Relaxed structures: Pt3SSe3Te2

In Pt3SSe3Te2, one Te atom in 12 (site 2 of 2) was replaced by Br, Sb or Bi. All runs used one cell of 54 atoms, in which the atoms and the lattice relaxed.

Pt3SSe3Te2 (Cm), relaxed in HSE06+D3(BJ):
{"group": "Cm", "cell": {"a": 11.66, "b": 3.787, "c": 8.208, "beta": 92.92}, "sites": [["Pt", "2a", 0.1649, 0.5, 0.3293], ["Pt", "2a", 0.3291, 0, 0.6756], ["Pt", "2a", 0.4964, 0.5, 0.004], ["S", "2a", 0.0316, 0, 0.2955], ["Se", "2a", 0.1883, 0.5, 0.6392], ["Se", "2a", 0.3527, 0, 0.9871], ["Se", "2a", 0.469, 0.5, 0.7023], ["Te", "2a", 0.1496, 0.5, 0.0108], ["Te", "2a", 0.3184, 0, 0.3562]]}

Br substituting for Te (site 2 of 2) in Pt3SSe3Te2 (Cm), 1 in 12, relaxed in r2SCAN+D3(BJ):
54
Lattice="-4.7029 5.7049 -8.6611 -4.7029 -5.7049 -8.6611 -12.2364 0 -0.6441" pbc="T T T"
Se -13.712 0 -17.449
Se -9.364 0 -14.856
Pt -13.849 0 -14.842
Se -18.375 0 -14.689
Se -12.243 -1.9 -14.376
Se -12.243 1.9 -14.376
Te -14.203 0 -12.212
Te -8.067 -1.896 -11.891
Te -8.067 1.896 -11.891
S -16.997 -1.915 -11.752
Pt -12.428 -1.899 -11.813
S -16.997 1.915 -11.752
Pt -12.428 1.899 -11.813
Pt -6.317 -3.805 -11.484
Pt -6.301 0 -11.503
Pt -6.317 3.805 -11.484
S -10.858 -3.782 -11.448
S -10.897 0 -11.426
S -10.858 3.782 -11.448
Pt -16.889 -1.911 -9.332
Pt -16.889 1.911 -9.332
Te -12.597 -1.924 -9.177
Te -12.597 1.924 -9.177
Se -15.216 -3.803 -9.095
Se -15.153 0 -9.098
Se -15.216 3.803 -9.095
Pt -10.734 -3.787 -9.032
Pt -10.799 0 -9.01
Pt -10.734 3.787 -9.032
Te -6.465 0 -8.85
Te -6.482 -3.795 -8.848
Se -9.121 -1.918 -8.776
Se -9.121 1.918 -8.776
Te -6.482 3.795 -8.848
Pt -15.281 -3.806 -6.496
Se -10.756 -3.807 -6.547
Pt -15.272 0 -6.493
Se -10.786 0 -6.517
Pt -15.281 3.806 -6.496
Se -10.756 3.807 -6.547
Pt -9.154 -1.896 -6.181
Se -4.648 -1.897 -6.205
Pt -9.154 1.896 -6.181
Se -4.648 1.897 -6.205
Se -13.666 -1.902 -6.032
Se -13.666 1.902 -6.032
Se -7.554 0 -5.712
Te -9.464 -1.885 -3.549
Te -9.464 1.885 -3.549
Pt -7.677 0 -3.199
Te -3.385 0 -3.222
S -12.317 0 -3.08
Pt -12.217 0 -0.666
Br -7.823 0 -0.497

Br substituting for Te (site 2 of 2) in Pt3SSe3Te2 (Cm), 1 in 12, relaxed in rVV10:
54
Lattice="-4.8126 5.8404 -8.8687 -4.8126 -5.8404 -8.8687 -12.3492 0 -0.7533" pbc="T T T"
Se -13.994 0 -17.885
Pt -14.117 0 -15.233
Se -9.604 0 -15.215
Se -18.638 0 -15.146
Se -12.455 -1.943 -14.782
Se -12.455 1.943 -14.782
Te -14.417 0 -12.545
Pt -12.601 -1.944 -12.157
Te -8.225 -1.944 -12.173
Pt -12.601 1.944 -12.157
Te -8.225 1.944 -12.173
S -17.197 -1.958 -12.126
S -17.197 1.958 -12.126
S -11.01 -3.881 -11.76
Pt -6.429 -3.896 -11.776
S -11.037 0 -11.751
Pt -6.422 0 -11.793
S -11.01 3.881 -11.76
Pt -6.429 3.896 -11.776
Pt -17.114 -1.958 -9.647
Pt -17.114 1.958 -9.647
Te -12.79 -1.966 -9.465
Te -12.79 1.966 -9.465
Se -15.409 -3.89 -9.384
Se -15.37 0 -9.384
Se -15.409 3.89 -9.384
Pt -10.915 -3.879 -9.287
Pt -10.962 0 -9.275
Pt -10.915 3.879 -9.287
Te -6.613 -3.89 -9.084
Te -6.61 0 -9.082
Te -6.613 3.89 -9.084
Se -9.263 -1.964 -9.006
Se -9.263 1.964 -9.006
Pt -15.483 -3.896 -6.738
Se -10.954 -3.897 -6.741
Pt -15.48 0 -6.735
Se -10.98 0 -6.72
Pt -15.483 3.896 -6.738
Se -10.954 3.897 -6.741
Pt -9.309 -1.943 -6.366
Se -4.781 -1.945 -6.351
Pt -9.309 1.943 -6.366
Se -4.781 1.945 -6.351
Se -13.82 -1.945 -6.287
Se -13.82 1.945 -6.287
Se -7.66 0 -5.91
Te -9.572 -1.933 -3.675
Te -9.572 1.933 -3.675
S -12.398 0 -3.255
Pt -7.751 0 -3.332
Te -3.43 0 -3.297
Pt -12.318 0 -0.782
Br -7.95 0 -0.561

Br substituting for Te (site 2 of 2) in Pt3SSe3Te2 (Cm), 1 in 12, relaxed in HSE06+D3(BJ):
54
Lattice="-4.6979 5.6723 -8.6145 -4.6979 -5.6723 -8.6145 -11.6377 0 -0.9587" pbc="T T T"
Se -13.473 0 -17.462
Se -17.821 0 -14.935
Pt -13.589 0 -14.906
Se -9.38 0 -14.776
Se -11.991 -1.887 -14.47
Se -11.991 1.887 -14.47
Pt -17.885 0 -12.421
Te -13.834 0 -12.296
S -16.366 -1.902 -12.011
S -16.366 1.902 -12.011
Pt -12.069 -1.886 -11.933
Pt -12.069 1.886 -11.933
Te -8.001 -1.888 -11.818
Te -8.001 1.888 -11.818
S -10.534 -3.765 -11.546
S -10.559 0 -11.533
S -10.534 3.765 -11.546
Pt -6.255 -3.785 -11.449
Pt -6.255 3.785 -11.449
Pt -16.282 -1.899 -9.598
Pt -16.282 1.899 -9.598
Se -14.65 -3.781 -9.319
Te -12.248 -1.902 -9.329
Se -14.611 0 -9.319
Te -12.248 1.902 -9.329
Se -14.65 3.781 -9.319
Pt -10.447 -3.774 -9.134
Pt -10.482 0 -9.123
Pt -10.447 3.774 -9.134
Te -6.426 -3.779 -8.845
Se -8.862 -1.908 -8.838
Te -6.428 0 -8.839
Se -8.862 1.908 -8.838
Te -6.426 3.779 -8.845
Pt -14.718 -3.784 -6.767
Pt -14.714 0 -6.764
Pt -14.718 3.784 -6.767
Se -10.488 -3.783 -6.659
Se -10.488 3.783 -6.659
Se -10.513 0 -6.637
Se -13.116 -1.888 -6.331
Pt -8.899 -1.888 -6.291
Se -13.116 1.888 -6.331
Pt -8.899 1.888 -6.291
Se -4.672 -1.89 -6.166
Se -4.672 1.89 -6.166
Se -7.315 0 -5.838
Te -9.111 -1.882 -3.679
Te -9.111 1.882 -3.679
S -11.683 0 -3.394
Pt -7.344 0 -3.347
Te -3.319 0 -3.199
Pt -11.601 0 -0.986
Br -7.485 0 -0.711

Sb substituting for Te (site 2 of 2) in Pt3SSe3Te2 (Cm), 1 in 12, relaxed in r2SCAN+D3(BJ):
54
Lattice="-4.7083 5.7221 -8.6879 -4.7083 -5.7221 -8.6879 -12.1123 0 -0.722" pbc="T T T"
Se -13.794 0 -17.513
Se -18.245 0 -14.859
Pt -13.821 0 -14.912
Se -9.353 0 -14.92
Se -12.204 -1.904 -14.459
Se -12.204 1.904 -14.459
Te -14.112 0 -12.29
S -16.886 -1.898 -11.854
Pt -12.359 -1.911 -11.888
Te -8.063 -1.907 -11.935
S -16.886 1.898 -11.854
Pt -12.359 1.911 -11.888
Te -8.063 1.907 -11.935
S -10.856 -3.845 -11.462
Pt -6.301 -3.814 -11.531
S -10.818 0 -11.502
Pt -6.305 0 -11.536
S -10.856 3.845 -11.462
Pt -6.301 3.814 -11.531
Pt -16.781 -1.907 -9.439
Pt -16.781 1.907 -9.439
Te -12.513 -1.907 -9.253
Te -12.513 1.907 -9.253
Se -15.048 -3.831 -9.189
Se -15.107 0 -9.191
Se -15.048 3.831 -9.189
Pt -10.75 -3.824 -9.061
Pt -10.697 0 -9.086
Pt -10.75 3.824 -9.061
Te -6.459 -3.814 -8.897
Te -6.495 0 -8.898
Te -6.459 3.814 -8.897
Se -8.972 -1.882 -8.833
Se -8.972 1.882 -8.833
Pt -15.152 -3.815 -6.596
Se -10.717 -3.809 -6.577
Pt -15.166 0 -6.59
Se -10.69 0 -6.598
Pt -15.152 3.815 -6.596
Se -10.717 3.809 -6.577
Pt -9.091 -1.906 -6.24
Se -4.656 -1.913 -6.225
Pt -9.091 1.906 -6.24
Se -4.656 1.913 -6.225
Se -13.552 -1.903 -6.135
Se -13.552 1.903 -6.135
Se -7.47 0 -5.838
Te -9.411 -1.904 -3.612
Te -9.411 1.904 -3.612
S -12.167 0 -3.175
Pt -7.669 0 -3.195
Te -3.355 0 -3.242
Pt -12.054 0 -0.757
Sb -7.875 0 -0.562

Sb substituting for Te (site 2 of 2) in Pt3SSe3Te2 (Cm), 1 in 12, relaxed in rVV10:
54
Lattice="-4.812 5.8518 -8.8891 -4.812 -5.8518 -8.8891 -12.2951 0 -0.7843" pbc="T T T"
Se -14.061 0 -17.926
Se -18.575 0 -15.25
Pt -14.099 0 -15.275
Se -9.59 0 -15.261
Se -12.434 -1.948 -14.827
Se -12.434 1.948 -14.827
Te -14.362 0 -12.594
Pt -12.565 -1.955 -12.196
Te -8.223 -1.951 -12.206
S -17.153 -1.941 -12.174
S -17.153 1.941 -12.174
Pt -12.565 1.955 -12.196
Te -8.223 1.951 -12.206
S -11.027 -3.931 -11.753
Pt -6.419 -3.9 -11.807
S -10.994 0 -11.789
Pt -6.422 0 -11.813
S -11.027 3.931 -11.753
Pt -6.419 3.9 -11.807
Pt -17.069 -1.95 -9.704
Pt -17.069 1.95 -9.704
Te -12.741 -1.954 -9.503
Te -12.741 1.954 -9.503
Se -15.318 -3.919 -9.427
Se -15.366 0 -9.433
Se -15.318 3.919 -9.427
Pt -10.942 -3.912 -9.298
Pt -10.898 0 -9.317
Pt -10.942 3.912 -9.298
Te -6.598 -3.898 -9.115
Te -6.629 0 -9.119
Te -6.598 3.898 -9.115
Se -9.145 -1.92 -9.04
Se -9.145 1.92 -9.04
Pt -15.425 -3.901 -6.785
Se -10.934 -3.897 -6.755
Pt -15.434 0 -6.782
Se -10.914 0 -6.77
Pt -15.425 3.901 -6.785
Se -10.934 3.897 -6.755
Se -4.784 -1.954 -6.369
Pt -9.269 -1.948 -6.399
Pt -9.269 1.948 -6.399
Se -4.784 1.954 -6.369
Se -13.772 -1.947 -6.332
Se -13.772 1.947 -6.332
Se -7.602 0 -6.003
Te -9.556 -1.946 -3.713
Te -9.556 1.946 -3.713
S -12.333 0 -3.292
Pt -7.769 0 -3.3
Te -3.411 0 -3.313
Pt -12.246 0 -0.817
Sb -7.992 0 -0.612

Sb substituting for Te (site 2 of 2) in Pt3SSe3Te2 (Cm), 1 in 12, relaxed in HSE06+D3(BJ):
54
Lattice="-4.7126 5.6772 -8.6279 -4.7126 -5.6772 -8.6279 -11.5884 0 -1.0069" pbc="T T T"
Se -13.569 0 -17.497
Se -17.785 0 -15.057
Pt -13.603 0 -14.945
Se -9.396 0 -14.803
Se -11.999 -1.89 -14.515
Se -11.999 1.89 -14.515
Pt -17.852 -3.784 -12.48
Pt -17.851 0 -12.49
Pt -17.852 3.784 -12.48
Te -13.808 0 -12.339
S -16.343 -1.886 -12.072
S -16.343 1.886 -12.072
Pt -12.057 -1.896 -11.974
Pt -12.057 1.896 -11.974
Te -8.019 -1.891 -11.839
Te -8.019 1.891 -11.839
S -10.542 0 -11.574
S -10.571 -3.809 -11.541
S -10.571 3.809 -11.541
Pt -16.25 -1.896 -9.662
Pt -16.25 1.896 -9.662
Se -14.584 -3.804 -9.372
Te -12.219 -1.896 -9.371
Se -14.62 0 -9.376
Te -12.219 1.896 -9.371
Se -14.584 3.804 -9.372
Pt -10.447 0 -9.162
Pt -10.471 -3.786 -9.145
Pt -10.471 3.786 -9.145
Te -6.431 -3.782 -8.871
Se -8.772 -1.867 -8.874
Te -6.438 0 -8.875
Se -8.772 1.867 -8.874
Te -6.431 3.782 -8.871
Pt -14.677 -3.785 -6.828
Pt -14.685 0 -6.824
Pt -14.677 3.785 -6.828
Se -10.484 -3.781 -6.67
Se -10.467 0 -6.684
Se -10.484 3.781 -6.67
Se -13.082 -1.889 -6.392
Se -13.082 1.889 -6.392
Pt -8.877 -1.891 -6.328
Pt -8.877 1.891 -6.328
Se -4.688 -1.896 -6.174
Se -4.688 1.896 -6.174
Se -7.267 0 -5.945
Te -9.098 -1.886 -3.718
Te -9.098 1.886 -3.718
S -11.626 0 -3.448
Pt -7.353 0 -3.35
Te -3.309 0 -3.207
Pt -11.537 0 -1.034
Sb -7.551 0 -0.737

Bi substituting for Te (site 2 of 2) in Pt3SSe3Te2 (Cm), 1 in 12, relaxed in r2SCAN+D3(BJ):
54
Lattice="-4.713 5.7225 -8.6887 -4.713 -5.7225 -8.6887 -12.1827 0 -0.6901" pbc="T T T"
Se -13.832 0 -17.508
Pt -13.843 0 -14.905
Se -9.376 0 -14.915
Se -18.343 0 -14.804
Se -12.225 -1.902 -14.447
Se -12.225 1.902 -14.447
Te -14.146 0 -12.282
Pt -12.391 -1.911 -11.876
Te -8.09 -1.911 -11.929
Pt -12.391 1.911 -11.876
Te -8.09 1.911 -11.929
S -16.984 -1.895 -11.813
S -16.984 1.895 -11.813
Pt -6.325 -3.814 -11.526
S -10.848 0 -11.497
Pt -6.336 0 -11.525
Pt -6.325 3.814 -11.526
S -10.893 -3.849 -11.446
S -10.893 3.849 -11.446
Pt -16.879 -1.903 -9.4
Pt -16.879 1.903 -9.4
Se -15.149 -3.818 -9.16
Te -12.535 -1.902 -9.238
Se -15.199 0 -9.16
Te -12.535 1.902 -9.238
Se -15.149 3.818 -9.16
Pt -10.756 -3.804 -9.051
Pt -10.708 0 -9.083
Pt -10.756 3.804 -9.051
Te -6.482 -3.814 -8.892
Te -6.526 0 -8.889
Te -6.482 3.814 -8.892
Se -8.965 -1.867 -8.833
Se -8.965 1.867 -8.833
Pt -15.244 -3.812 -6.558
Se -10.727 -3.801 -6.57
Pt -15.251 0 -6.556
Se -10.697 0 -6.596
Pt -15.244 3.812 -6.558
Se -10.727 3.801 -6.57
Pt -9.096 -1.904 -6.238
Se -4.673 -1.909 -6.217
Pt -9.096 1.904 -6.238
Se -4.673 1.909 -6.217
Se -13.637 -1.904 -6.096
Se -13.637 1.904 -6.096
Se -7.471 0 -5.851
Te -9.436 -1.903 -3.614
Te -9.436 1.903 -3.614
Pt -7.695 0 -3.204
Te -3.372 0 -3.239
S -12.256 0 -3.136
Pt -12.144 0 -0.718
Bi -7.98 0 -0.49

Bi substituting for Te (site 2 of 2) in Pt3SSe3Te2 (Cm), 1 in 12, relaxed in rVV10:
54
Lattice="-4.8202 5.8535 -8.8905 -4.8202 -5.8535 -8.8905 -12.3453 0 -0.7683" pbc="T T T"
Se -14.101 0 -17.927
Pt -14.125 0 -15.273
Se -9.615 0 -15.26
Se -18.652 0 -15.221
Se -12.459 -1.946 -14.823
Se -12.459 1.946 -14.823
Te -14.394 0 -12.59
Pt -12.596 -1.955 -12.191
Te -8.247 -1.953 -12.203
S -17.227 -1.938 -12.153
S -17.227 1.938 -12.153
Pt -12.596 1.955 -12.191
Te -8.247 1.953 -12.203
Pt -6.44 -3.901 -11.806
S -11.023 0 -11.788
Pt -6.448 0 -11.805
Pt -6.44 3.901 -11.806
S -11.06 -3.936 -11.743
S -11.06 3.936 -11.743
Pt -17.144 -1.945 -9.685
Pt -17.144 1.945 -9.685
Te -12.763 -1.952 -9.495
Te -12.763 1.952 -9.495
Se -15.396 -3.907 -9.417
Se -15.436 0 -9.42
Se -15.396 3.907 -9.417
Pt -10.947 -3.893 -9.293
Pt -10.913 0 -9.318
Pt -10.947 3.893 -9.293
Te -6.619 -3.898 -9.114
Te -6.658 0 -9.112
Te -6.619 3.898 -9.114
Se -9.142 -1.907 -9.044
Se -9.142 1.907 -9.044
Pt -15.493 -3.9 -6.766
Se -10.944 -3.89 -6.753
Pt -15.496 0 -6.766
Se -10.922 0 -6.771
Pt -15.493 3.9 -6.766
Se -10.944 3.89 -6.753
Se -4.799 -1.951 -6.365
Pt -9.275 -1.946 -6.402
Pt -9.275 1.946 -6.402
Se -4.799 1.951 -6.365
Se -13.835 -1.948 -6.315
Se -13.835 1.948 -6.315
Se -7.603 0 -6.023
Te -9.574 -1.943 -3.718
Te -9.574 1.943 -3.718
S -12.395 0 -3.272
Pt -7.786 0 -3.315
Te -3.422 0 -3.312
Pt -12.311 0 -0.798
Bi -8.095 0 -0.544

Bi substituting for Te (site 2 of 2) in Pt3SSe3Te2 (Cm), 1 in 12, relaxed in HSE06+D3(BJ):
54
Lattice="-4.7176 5.6814 -8.6301 -4.7176 -5.6814 -8.6301 -11.6323 0 -0.9905" pbc="T T T"
Se -13.596 0 -17.5
Se -17.854 0 -15.016
Pt -13.621 0 -14.945
Se -9.415 0 -14.802
Se -12.017 -1.891 -14.512
Se -12.017 1.891 -14.512
Te -13.835 0 -12.337
S -16.405 -1.885 -12.051
S -16.405 1.885 -12.051
Pt -12.083 -1.898 -11.969
Pt -12.083 1.898 -11.969
Te -8.039 -1.895 -11.836
Te -8.039 1.895 -11.836
S -10.567 0 -11.571
S -10.595 -3.813 -11.536
Pt -6.28 -3.786 -11.472
Pt -6.283 0 -11.476
S -10.595 3.813 -11.536
Pt -6.28 3.786 -11.472
Pt -16.312 -1.893 -9.643
Pt -16.312 1.893 -9.643
Se -14.658 -3.789 -9.363
Te -12.239 -1.895 -9.363
Se -14.674 0 -9.364
Te -12.239 1.895 -9.363
Se -14.658 3.789 -9.363
Pt -10.461 0 -9.162
Pt -10.466 -3.766 -9.142
Pt -10.466 3.766 -9.142
Te -6.449 -3.784 -8.869
Se -8.766 -1.851 -8.878
Te -6.456 0 -8.871
Se -8.766 1.851 -8.878
Te -6.449 3.784 -8.869
Pt -14.737 -3.785 -6.807
Pt -14.736 0 -6.808
Pt -14.737 3.785 -6.807
Se -10.49 -3.777 -6.67
Se -10.474 0 -6.685
Se -10.49 3.777 -6.67
Se -13.134 -1.892 -6.374
Se -13.134 1.892 -6.374
Pt -8.882 -1.89 -6.331
Pt -8.882 1.89 -6.331
Se -4.7 -1.892 -6.17
Se -4.7 1.892 -6.17
Se -7.269 0 -5.967
Te -9.114 -1.884 -3.721
Te -9.114 1.884 -3.721
S -11.681 0 -3.426
Pt -7.365 0 -3.372
Te -3.319 0 -3.206
Pt -11.596 0 -1.014
Bi -7.623 0 -0.686
